Relaxed structures from a DFT study of interstitial F in BN (F-43m)

They can include metastable forms and reference structures, such as a clean host or a free molecule. Learned potentials proposed many of the starting structures, and made any amorphous part.

A periodic cell (B64FN64, charge -1), relaxed in r2SCAN with forces of up to 0.13 eV/Å left:
129
Lattice="-7.2194 0 7.2194 0 7.2194 7.2194 -7.2194 7.2194 0" pbc="T T T"
B -3.607 3.609 0.038
B -5.416 5.417 0.037
B -3.612 1.805 1.806
B -5.417 3.608 1.808
B -9.026 7.218 1.808
N -2.708 2.709 2.707
N -4.512 4.513 2.708
N -6.316 6.317 2.707
N -8.122 8.123 2.707
B -3.606 0.039 3.609
B -5.417 1.808 3.608
B -7.217 3.609 3.608
B -3.609 3.61 3.61
B -0.038 3.608 3.609
B -8.987 5.418 3.61
B -5.415 5.416 3.61
B -7.219 7.221 3.613
B -3.608 7.218 3.608
B -9.024 9.025 3.613
B -5.417 8.987 3.609
N -4.512 2.708 4.512
N -6.316 4.513 4.512
N -2.708 4.513 4.512
N -8.107 6.33 4.513
N -4.512 6.316 4.512
N -9.914 8.137 4.513
N -6.329 8.108 4.513
N -8.137 9.916 4.513
B -5.415 0.037 5.417
B -7.22 1.806 5.413
B -8.987 3.609 5.418
B -5.415 3.61 5.416
B -10.809 5.433 5.434
B -7.217 5.418 5.418
B -3.609 5.416 5.417
B -0.037 5.417 5.417
B -9.019 7.225 5.418
B -5.417 7.218 5.418
B -10.826 9.027 5.419
B -7.223 9.021 5.418
B -3.607 8.987 5.418
B -9.027 10.827 5.419
B -5.431 10.814 5.432
N -6.316 2.709 6.316
N -8.107 4.514 6.329
N -4.513 4.513 6.315
N -9.909 6.335 6.335
N -6.317 6.318 6.317
N -2.707 6.317 6.316
N -11.731 8.137 6.328
N -8.121 8.123 6.319
N -4.513 8.108 6.328
N -9.927 9.927 6.317
N -6.334 9.91 6.335
N -8.136 11.732 6.328
B -9.026 1.808 7.217
B -7.22 3.613 7.221
B -9.019 5.418 7.226
B -5.417 5.418 7.218
B -14.436 7.218 7.218
B -10.826 7.225 7.225
B -7.22 7.221 7.222
B -3.612 7.221 7.221
B -12.631 9.024 7.221
B -9.023 9.024 7.222
B -5.417 9.021 7.225
B -10.826 10.828 7.218
B -7.224 10.828 7.225
B -9.024 12.632 7.221
N -8.122 2.707 8.121
N -9.915 4.514 8.136
N -6.329 4.513 8.106
N -11.731 6.33 8.135
N -8.121 6.32 8.122
N -4.513 6.33 8.107
N -13.536 8.122 8.122
N -9.924 8.123 8.122
N -6.319 8.123 8.122
N -2.706 8.123 8.121
N -11.731 9.916 8.107
N -8.122 9.925 8.122
N -4.512 9.916 8.136
N -9.915 11.731 8.107
N -6.328 11.732 8.135
N -8.121 13.537 8.121
B -9.023 3.613 9.025
B -5.416 3.609 8.987
B -10.826 5.418 9.028
B -7.223 5.418 9.021
B -3.608 5.418 8.987
B -12.631 7.22 9.025
B -9.023 7.221 9.025
B -5.417 7.225 9.021
B -14.436 9.027 9.028
B -10.826 9.021 9.021
B -7.22 9.024 9.025
B -9.02 10.827 9.022
B -7.22 12.632 9.025
N -11.732 11.733 9.764
N -8.136 4.514 9.915
N -9.926 6.318 9.927
N -6.334 6.335 9.909
N -11.731 8.108 9.914
N -8.122 8.123 9.925
N -4.513 8.137 9.915
N -13.536 9.927 9.926
N -9.91 9.911 9.91
N -6.317 9.928 9.926
N -8.108 11.732 9.915
N -9.926 13.537 9.927
B -9.026 5.418 10.828
B -5.43 5.431 10.814
B -7.223 7.224 10.828
B -9.02 9.021 10.828
B -10.815 10.812 10.815
N -8.136 6.33 11.731
N -9.915 8.108 11.73
N -6.328 8.137 11.731
N -11.73 9.767 11.73
N -8.107 9.917 11.73
N -13.697 11.731 11.731
F -11.737 11.73 11.725
N -9.77 11.734 11.733
N -11.729 13.696 11.731
B -9.024 7.221 12.632
N -8.121 8.122 13.536
N -9.927 9.928 13.535
N -13.536 13.537 13.535
N -11.73 11.733 13.691

A periodic cell (B64FN64, charge +1), relaxed in r2SCAN with forces of up to 0.25 eV/Å left:
129
Lattice="-7.2194 0 7.2194 0 7.2194 7.2194 -7.2194 7.2194 0" pbc="T T T"
B -3.612 3.609 0.003
B -1.806 3.606 1.804
B -3.611 5.401 1.802
B -5.335 7.192 1.885
N -2.708 2.699 2.701
N -4.52 4.504 2.7
N -6.319 6.322 2.696
N -8.09 8.132 2.7
B -3.608 0.009 3.613
B -1.807 1.808 3.613
B -3.619 3.599 3.605
B -9.016 5.425 3.613
B -5.421 5.4 3.61
B -1.823 5.397 3.587
B -7.212 7.223 3.617
B -3.614 7.214 3.608
B -5.396 9.055 3.657
N -4.52 2.698 4.513
N -6.322 4.505 4.513
N -2.723 4.498 4.497
N -8.116 6.322 4.513
N -4.527 6.311 4.499
N -9.924 8.123 4.513
N -6.311 8.129 4.514
N -8.124 9.928 4.51
B -1.903 7.185 5.32
B -3.609 1.807 5.414
B -9.02 3.614 5.421
B -5.42 3.602 5.417
B -1.819 3.595 5.402
B -10.827 5.425 5.424
B -7.218 5.414 5.42
B -3.637 5.396 5.398
B -0.022 5.367 5.364
B -9.02 7.223 5.42
B -5.417 7.217 5.415
B -7.221 9.026 5.418
B -3.615 9.027 5.416
B -5.414 10.838 5.426
N -6.31 2.69 6.346
N -8.116 4.509 6.322
N -4.521 4.506 6.312
N -9.925 6.322 6.323
N -6.316 6.317 6.317
N -2.748 6.289 6.288
N -11.738 8.129 6.345
N -8.121 8.125 6.318
N -4.515 8.121 6.312
N -9.93 9.927 6.314
N -6.319 9.929 6.315
N -8.141 11.709 6.297
B -0.283 6.924 6.936
B -7.211 3.611 7.232
B -3.587 3.639 7.22
B -9.021 5.414 7.223
B -5.415 5.417 7.22
B -1.861 5.363 7.198
B -10.822 7.222 7.228
B -7.219 7.22 7.221
B -3.623 7.21 7.209
B -9.024 9.026 7.219
B -5.418 9.022 7.219
B -1.834 9.003 7.198
B -7.227 10.819 7.214
B -5.429 12.62 7.222
B -12.489 9.139 7.258
F -6.969 0.813 7.545
N -8.097 2.7 8.135
N -9.927 4.507 8.118
N -6.309 4.52 8.13
N -11.74 6.32 8.122
N -8.123 6.318 8.122
N -4.512 6.319 8.12
N -9.925 8.129 8.128
N -6.319 8.122 8.12
N -2.709 8.114 8.11
N -8.125 9.928 8.12
N -4.514 9.922 8.118
N -11.657 10.004 8.149
N -9.931 11.733 8.121
N -6.323 11.725 8.115
N -8.178 13.468 8.079
N -13.205 8.378 8.446
B -7.221 5.418 9.026
B -3.602 5.432 9.029
B -9.025 7.217 9.024
B -5.417 7.221 9.024
B -1.804 7.225 9.005
B -7.222 9.022 9.023
B -3.613 9.021 9.022
B -10.785 9.053 9.044
B -9.017 10.836 9.027
B -5.418 10.819 9.023
B -7.222 12.618 9.009
B -5.388 3.668 9.054
B -14.4 9.153 9.182
N -8.127 4.51 9.921
N -9.94 6.311 9.915
N -6.318 6.319 9.927
N -8.127 8.121 9.925
N -4.513 8.121 9.924
N -9.91 9.944 9.938
N -6.321 9.922 9.925
N -8.116 11.738 9.924
N -11.714 11.763 9.945
N -9.914 13.552 9.924
N -11.698 8.149 9.96
N -13.511 10.011 10.008
B -5.412 5.433 10.839
B -7.231 7.21 10.818
B -9.026 9.026 10.826
B -5.419 9.02 10.827
B -10.816 10.849 10.845
B -7.22 10.827 10.829
B -7.221 3.644 10.859
N -8.151 6.291 11.693
N -9.967 8.12 11.692
N -6.328 8.114 11.729
N -11.72 9.946 11.75
N -8.122 9.927 11.732
N -13.537 11.738 11.732
N -9.919 11.745 11.739
N -11.733 13.552 11.745
B -5.433 7.227 12.635
B -7.244 8.998 12.61
N -8.273 8.054 13.382
N -9.927 9.928 13.537
N -11.734 11.74 13.543
N -13.575 13.48 13.487

A periodic cell (B64FN64, charge +1), relaxed in r2SCAN with forces of up to 0.19 eV/Å left:
129
Lattice="-7.2194 0 7.2194 0 7.2194 7.2194 -7.2194 7.2194 0" pbc="T T T"
N -2.702 2.707 2.692
N -4.51 4.501 2.687
N -6.322 6.305 2.686
N -8.126 8.115 2.688
B -5.413 1.808 3.608
B -1.801 1.802 3.598
B -3.608 3.604 3.599
B 0 3.602 3.603
B -5.415 5.401 3.583
B -10.821 7.215 3.61
B -7.224 7.213 3.584
B -3.625 7.187 3.581
B -5.439 9.001 3.58
N -4.511 2.705 4.506
N -6.327 4.504 4.502
N -2.708 4.507 4.497
N -8.123 6.302 4.5
N -4.526 6.298 4.492
N -9.92 8.118 4.503
N -6.329 8.103 4.493
N -8.122 9.921 4.5
B -5.406 3.613 5.406
B -1.806 3.605 5.403
B -3.612 5.405 5.4
B -0.001 5.403 5.404
B -7.142 5.487 5.372
B -9.016 7.219 5.405
B -5.419 7.209 5.396
B -1.819 7.197 5.396
B -3.706 8.92 5.367
B -10.824 9.021 5.408
B -7.222 9.017 5.402
B -5.425 10.809 5.395
F -8.718 3.86 6.222
N -6.322 2.735 6.313
N -4.51 4.514 6.313
N -9.897 6.305 6.312
N -6.286 6.343 6.333
N -2.717 6.308 6.305
N -11.731 8.118 6.306
N -8.117 8.118 6.311
N -4.552 8.074 6.303
N -9.924 9.921 6.307
N -6.318 9.914 6.303
N -8.123 11.723 6.304
N -7.795 4.838 6.555
B -5.414 1.797 7.211
B -3.608 3.602 7.209
B -5.372 5.426 7.24
B -1.808 5.405 7.204
B -10.832 7.213 7.21
B -3.612 7.208 7.214
B -7.204 7.257 7.238
B -9.027 9.019 7.212
B -5.419 9.016 7.211
B -1.826 8.986 7.186
B -7.221 10.82 7.205
B -3.637 10.799 7.183
B -7.067 3.644 7.332
B -8.986 5.554 7.323
N -8.109 2.727 8.099
N -9.898 4.512 8.094
N -11.731 6.303 8.102
N -4.495 6.321 8.128
N -13.543 8.117 8.101
N -9.931 8.112 8.111
N -6.308 8.133 8.127
N -2.707 8.115 8.111
N -11.733 9.919 8.109
N -8.123 9.92 8.11
N -4.511 9.92 8.11
N -9.93 11.725 8.11
N -6.319 11.723 8.104
N -8.126 13.527 8.103
N -6.236 4.529 8.193
N -8.098 6.386 8.189
B -7.224 1.799 9.008
B -9.011 3.611 9.015
B -10.826 5.403 9.006
B -12.64 7.207 9.002
B -9.026 7.238 9.044
B -5.401 7.228 9.032
B -1.803 7.211 9.011
B -10.843 9.006 8.999
B -7.219 9.027 9.021
B -3.605 9.022 9.019
B -12.606 10.82 9.047
B -9.033 10.816 9.001
B -5.416 10.824 9.01
B -10.82 12.629 9.023
B -7.221 12.627 9.003
B -7.191 5.435 9.069
N -8.112 4.514 9.92
N -9.929 6.301 9.91
N -6.297 6.328 9.943
N -11.744 8.1 9.901
N -8.122 8.112 9.917
N -4.505 8.123 9.928
N -13.543 9.915 9.91
N -9.945 9.902 9.893
N -6.319 9.928 9.919
N -11.731 11.723 9.92
N -8.127 11.718 9.904
N -9.92 13.53 9.92
B -9.022 5.408 10.823
B -7.215 7.219 10.835
B -9.044 8.963 10.766
B -10.88 10.802 10.771
B -7.237 10.821 10.802
B -12.625 12.63 10.836
B -9.024 12.613 10.8
N -8.121 6.312 11.723
N -9.953 8.076 11.692
N -6.318 8.128 11.733
N -11.768 9.891 11.691
N -8.162 9.866 11.654
N -13.533 11.722 11.72
N -9.972 11.688 11.662
N -11.719 13.528 11.734
B -9.307 10.541 12.326
B -7.236 9.018 12.629
B -10.829 12.61 12.63
B -12.632 14.433 12.632
N -8.132 8.112 13.513
N -10.081 9.765 13.46
N -11.735 11.716 13.515
N -13.54 13.529 13.521
B -7.222 7.211 14.425
B -12.638 12.626 14.424

A periodic cell (B64FN64, net moment 1 μB), relaxed in r2SCAN with forces of up to 0.21 eV/Å left:
129
Lattice="-7.2194 0 7.2194 0 7.2194 7.2194 -7.2194 7.2194 0" pbc="T T T"
B -1.785 0.033 1.756
N -2.695 2.716 2.676
N -4.499 4.522 2.669
N -6.307 6.329 2.667
N -8.109 8.125 2.679
B -1.799 1.805 3.582
B -3.596 3.618 3.575
B -5.401 5.427 3.57
B -7.208 7.222 3.582
N -4.496 2.718 4.47
N -6.298 4.53 4.472
N -2.696 4.518 4.476
N -8.113 6.322 4.476
N -4.496 6.331 4.47
N -9.922 8.125 4.479
N -6.303 8.115 4.495
N -8.117 9.922 4.49
B -7.176 1.831 5.36
B -3.6 1.814 5.38
B -5.39 3.632 5.379
B -1.801 3.613 5.387
B -7.208 5.426 5.379
B -3.578 5.453 5.362
B -9.015 7.225 5.381
B -5.385 7.214 5.391
B -7.209 9.02 5.395
N -2.569 6.375 6.115
N -6.292 2.727 6.272
N -8.107 4.523 6.274
N -4.493 4.547 6.3
N -9.916 6.324 6.281
N -6.306 6.318 6.294
N -11.721 8.13 6.28
N -8.114 8.123 6.29
N -4.459 8.149 6.26
N -9.922 9.934 6.286
N -6.302 9.92 6.297
N -8.113 11.733 6.286
B -3.284 7.485 6.926
B -5.402 1.815 7.183
B -8.929 1.902 7.161
B -7.217 3.605 7.184
B -3.604 3.623 7.196
B -9.012 5.421 7.183
B -5.495 5.35 7.22
B -1.787 5.439 7.162
B -10.819 7.228 7.185
B -7.209 7.22 7.193
B -9.017 9.031 7.189
B -5.384 9.021 7.196
B -7.21 10.832 7.192
F -3.532 6.602 7.847
N -2.563 8.302 8.033
N -8.08 2.741 8.084
N -6.379 4.442 8.104
N -9.913 4.519 8.084
N -11.721 6.327 8.086
N -8.116 6.318 8.094
N -13.527 8.131 8.08
N -9.918 8.128 8.089
N -6.305 8.117 8.093
N -11.73 9.93 8.092
N -8.113 9.934 8.088
N -4.494 9.938 8.079
N -9.942 11.732 8.097
N -6.306 11.742 8.082
N -8.118 13.557 8.075
N -4.961 5.976 8.428
B -7.208 1.807 8.994
B -9.013 3.615 8.992
B -10.817 5.422 8.988
B -7.25 5.395 9.017
B -12.625 7.231 8.988
B -9.012 7.23 8.993
B -10.821 9.033 8.991
B -7.205 9.035 8.987
B -3.575 9.05 8.961
B -12.653 10.787 9.02
B -9.023 10.842 8.986
B -5.399 10.84 8.985
B -7.213 12.648 8.983
B -5.499 7.187 9.062
B -10.92 12.529 9.099
N -8.131 4.503 9.909
N -9.915 6.324 9.89
N -11.722 8.129 9.893
N -8.106 8.137 9.886
N -4.492 8.105 9.859
N -13.542 9.905 9.915
N -9.916 9.935 9.89
N -6.298 9.94 9.883
N -8.113 11.747 9.881
N -9.942 13.532 9.903
N -6.383 6.306 9.971
N -11.754 11.647 9.984
B -7.222 3.6 10.815
B -9.013 5.422 10.798
B -10.81 7.236 10.787
B -7.218 7.229 10.809
B -3.603 7.218 10.79
B -12.628 9.014 10.811
B -9.003 9.049 10.775
B -5.39 9.031 10.777
B -10.823 10.806 10.828
B -7.202 10.848 10.785
B -12.652 12.614 10.846
B -9.022 12.646 10.789
N -8.082 6.327 11.673
N -6.29 8.138 11.684
N -9.894 8.154 11.664
N -11.719 9.918 11.709
N -8.096 9.949 11.68
N -13.54 11.716 11.727
N -9.916 11.741 11.694
N -11.728 13.536 11.701
B -8.932 7.25 12.512
B -7.21 5.418 12.607
B -5.402 7.228 12.597
B -10.799 9.064 12.569
B -12.625 10.82 12.617
B -9.002 10.857 12.581
B -10.82 12.64 12.602
N -8.066 8.163 13.467
N -9.889 9.966 13.476
N -11.721 11.736 13.502
N -13.524 13.545 13.499
B -7.204 7.238 14.39
B -10.809 10.844 14.396
B -12.622 12.643 14.404

A periodic cell (B140FN140, charge -1), relaxed in r2SCAN:
281
Lattice="0 -10.829 -7.2194 10.829 7.2194 0 7.2194 0 10.829" pbc="T T T"
N 0.901 -9.924 -6.315
N 2.708 -8.121 -6.317
N 9.925 -4.511 -6.315
B 3.611 -9.022 -5.413
B 1.806 -7.224 -5.42
B 5.417 -7.222 -5.416
B 7.221 -5.417 -5.415
B 9.027 -3.611 -5.416
B 10.829 -1.805 -5.414
N 2.707 -9.92 -4.506
N 0.9 -8.124 -4.512
N 4.515 -8.125 -4.513
N 2.708 -6.337 -4.527
N 6.323 -6.324 -4.514
N 4.532 -4.533 -4.532
N 8.126 -4.516 -4.513
N 6.338 -2.71 -4.528
N 9.926 -2.709 -4.511
B 1.803 -9.022 -3.608
B 3.613 -7.224 -3.612
B 7.221 -7.222 -3.61
B 1.802 -5.455 -3.611
B 5.423 -5.423 -3.612
B 9.024 -5.416 -3.608
B 3.626 -3.627 -3.626
B 7.225 -3.615 -3.612
B 10.828 -3.609 -3.608
B 5.455 -1.804 -3.611
B 9.023 -1.807 -3.609
B 10.822 -0.007 -3.607
N 2.706 -8.123 -2.705
N 6.32 -8.125 -2.708
N 4.528 -6.337 -2.707
N 8.126 -6.322 -2.707
N 2.707 -4.676 -2.706
N 6.337 -4.529 -2.707
N 9.927 -4.512 -2.705
F 2.704 -2.709 -2.712
N 4.672 -2.707 -2.706
N 8.124 -2.71 -2.705
N 11.729 -2.707 -2.705
N 6.337 -0.888 -2.705
N 9.921 -0.909 -2.705
N 8.122 0.902 -2.706
N 11.714 0.881 -2.705
B 3.608 -9.022 -1.804
B 5.42 -7.224 -1.806
B 3.61 -5.455 -1.802
B 7.225 -5.421 -1.806
B 10.829 -5.414 -1.805
B 1.787 -3.627 -1.788
B 5.454 -3.612 -1.802
B 9.024 -3.612 -1.802
B 12.632 -3.609 -1.805
B 3.628 -1.787 -1.787
B 7.225 -1.803 -1.799
B 10.826 -1.807 -1.802
B 5.424 0.008 -1.802
B 9.022 -0.003 -1.802
B 12.628 -0.006 -1.8
B 7.222 1.806 -1.803
B 10.82 1.796 -1.801
N 4.511 -8.123 -0.901
N 8.12 -8.117 -0.906
N 2.704 -6.338 -0.884
N 6.318 -6.318 -0.901
N 9.928 -6.317 -0.902
N 4.512 -4.514 -0.901
N 8.126 -4.515 -0.899
N 11.731 -4.512 -0.902
N 6.338 -2.707 -0.885
N 9.926 -2.71 -0.9
N 13.533 -2.706 -0.903
N 0.901 -0.901 -0.903
N 4.532 -0.882 -0.882
N 8.125 -0.903 -0.897
N 11.727 -0.908 -0.897
N 6.324 0.909 -0.898
N 9.92 0.895 -0.897
N 8.119 2.707 -0.899
N 11.71 2.688 -0.882
N 9.906 4.512 -0.886
N 2.707 -2.707 -0.743
B 5.411 -9.021 -0.002
B 3.607 -7.225 0.007
B 7.218 -7.217 -0.001
B 5.41 -5.41 -0.003
B 9.026 -5.415 0.001
B 12.635 -5.415 -0.002
B 3.61 -3.611 0.04
B 7.225 -3.609 0.008
B 10.829 -3.611 0.001
B 14.437 -3.607 -0.002
B 1.802 -1.802 0.039
B 5.423 -1.802 0.009
B 9.025 -1.806 0.004
B 12.632 -1.807 0.003
B 0.004 -0.003 -0.005
B 3.613 0.009 0.008
B 7.221 0.001 0.003
B 10.826 -0.003 0.004
B 5.417 1.807 0.001
B 9.021 1.803 0.002
B 12.629 1.796 0.009
B 7.219 3.609 0.001
B 10.82 3.607 0.009
B 9.019 5.413 0.005
N 6.312 -8.116 0.901
N 4.511 -6.318 0.906
N 8.123 -6.317 0.901
N 11.734 -6.317 0.9
N 2.704 -4.528 0.924
N 6.319 -4.513 0.905
N 9.929 -4.514 0.903
N 13.537 -4.513 0.9
N 4.527 -2.706 0.923
N 8.128 -2.708 0.909
N 11.731 -2.71 0.903
N 15.336 -2.703 0.901
N 2.707 -0.885 0.923
N 6.323 -0.899 0.909
N 9.926 -0.905 0.906
N 13.534 -0.908 0.907
N 4.516 0.909 0.908
N 8.121 0.903 0.905
N 11.727 0.895 0.91
N 6.319 2.707 0.903
N 9.919 2.705 0.909
N 8.118 4.511 0.906
N 11.714 4.512 0.923
B 7.213 -9.017 1.802
B 5.413 -7.217 1.805
B 9.025 -7.221 1.802
B 7.219 -5.415 1.804
B 10.832 -5.417 1.803
B 5.418 -3.608 1.81
B 9.026 -3.611 1.808
B 12.636 -3.612 1.803
B 16.238 -3.603 1.802
B 3.612 -1.8 1.81
B 7.221 -1.803 1.808
B 10.83 -1.806 1.807
B 14.438 -1.805 1.805
B 1.806 0.008 1.811
B 5.416 0.003 1.807
B 9.023 0.001 1.805
B 12.632 -0.004 1.809
B 7.219 1.805 1.805
B 10.826 1.804 1.806
B 14.435 1.799 1.813
B 9.021 3.609 1.807
B 12.629 3.606 1.811
B 10.823 5.414 1.811
N 6.315 -9.923 2.706
N 8.121 -8.119 2.707
N 6.316 -6.316 2.708
N 9.929 -6.322 2.701
N 4.511 -4.513 2.711
N 8.121 -4.515 2.705
N 11.736 -4.516 2.702
N 15.34 -4.511 2.706
N 6.316 -2.706 2.708
N 9.928 -2.709 2.706
N 13.541 -2.71 2.702
N 4.512 -0.897 2.711
N 8.121 -0.899 2.704
N 11.732 -0.904 2.706
N 15.341 -0.903 2.707
N 6.317 0.905 2.707
N 9.925 0.906 2.704
N 13.535 0.897 2.713
N 8.121 2.707 2.707
N 11.728 2.706 2.712
N 9.922 4.512 2.712
N 13.534 4.514 2.71
N 11.729 6.32 2.711
B 9.026 -9.019 3.613
B 7.22 -7.218 3.609
B 10.832 -7.221 3.607
B 5.413 -5.414 3.611
B 9.027 -5.422 3.603
B 12.638 -5.418 3.606
B 7.214 -3.608 3.605
B 10.834 -3.615 3.604
B 14.442 -3.612 3.606
B 5.412 -1.802 3.608
B 9.021 -1.801 3.605
B 12.641 -1.808 3.605
B 16.246 -1.805 3.608
B 3.608 0.004 3.611
B 7.218 0.002 3.607
B 10.827 0.005 3.605
B 14.439 -0.002 3.612
B 5.415 1.805 3.609
B 9.023 1.807 3.607
B 12.632 1.803 3.612
B 10.828 3.611 3.61
B 14.436 3.61 3.608
B 12.632 5.417 3.609
N 8.121 -6.319 4.509
N 11.736 -6.323 4.505
N 6.314 -4.513 4.51
N 9.929 -4.53 4.491
N 13.543 -4.516 4.505
N 4.505 -2.705 4.507
N 8.106 -2.706 4.492
N 11.749 -2.71 4.491
N 15.347 -2.709 4.507
N 6.31 -0.897 4.505
N 9.926 -0.886 4.492
N 13.54 -0.904 4.511
N 17.147 -0.902 4.511
N 4.51 0.906 4.511
N 8.119 0.909 4.505
N 11.732 0.904 4.511
N 15.341 0.901 4.514
N 9.927 2.712 4.508
N 13.535 2.708 4.512
N 11.731 4.514 4.512
N 13.534 6.32 4.512
B 7.223 -5.411 5.418
B 10.832 -5.423 5.406
B 5.408 -3.607 5.407
B 9.023 -3.612 5.373
B 12.643 -3.614 5.407
B 7.211 -1.801 5.406
B 10.832 -1.804 5.373
B 14.446 -1.808 5.409
B 5.411 0.004 5.412
B 9.022 0.008 5.406
B 12.631 -0.005 5.419
B 16.245 -0.001 5.415
B 7.219 1.806 5.412
B 10.828 1.811 5.408
B 14.438 1.805 5.415
B 9.025 3.61 5.413
B 12.634 3.611 5.414
B 14.437 5.417 5.412
N 9.927 -2.708 6.152
N 8.121 -4.513 6.316
N 6.296 -2.705 6.299
N 8.102 -0.882 6.296
N 11.733 -0.903 6.316
N 15.344 -0.903 6.316
N 6.31 0.91 6.313
N 9.927 0.923 6.3
N 13.539 0.905 6.316
N 17.144 0.9 6.316
N 11.735 2.711 6.314
N 15.339 2.707 6.314
N 13.537 4.514 6.315
N 15.335 6.322 6.313
B 7.178 -3.611 7.217
B 9.008 -1.789 7.203
B 7.211 0.009 7.215
B 10.832 0.04 7.217
B 14.444 0.004 7.222
B 9.021 1.811 7.214
B 12.642 1.811 7.221
B 16.239 1.8 7.221
B 10.832 3.609 7.218
B 14.442 3.611 7.218
B 16.238 5.42 7.214
N 7.957 -2.707 8.122
N 6.296 -0.885 8.119
N 9.928 -0.741 8.122
N 8.105 0.923 8.119
N 11.749 0.923 8.122
N 9.928 2.709 8.119
N 13.543 2.713 8.121
N 17.126 2.692 8.123
N 15.34 4.514 8.12
B 7.178 -1.803 9.025
B 9.023 0.041 9.025
B 10.834 1.81 9.026
B 12.638 3.61 9.023
B 16.239 3.607 9.028
B 14.441 5.415 9.023
N 9.928 0.923 9.941
N 11.737 2.711 9.927
N 13.54 4.511 9.924
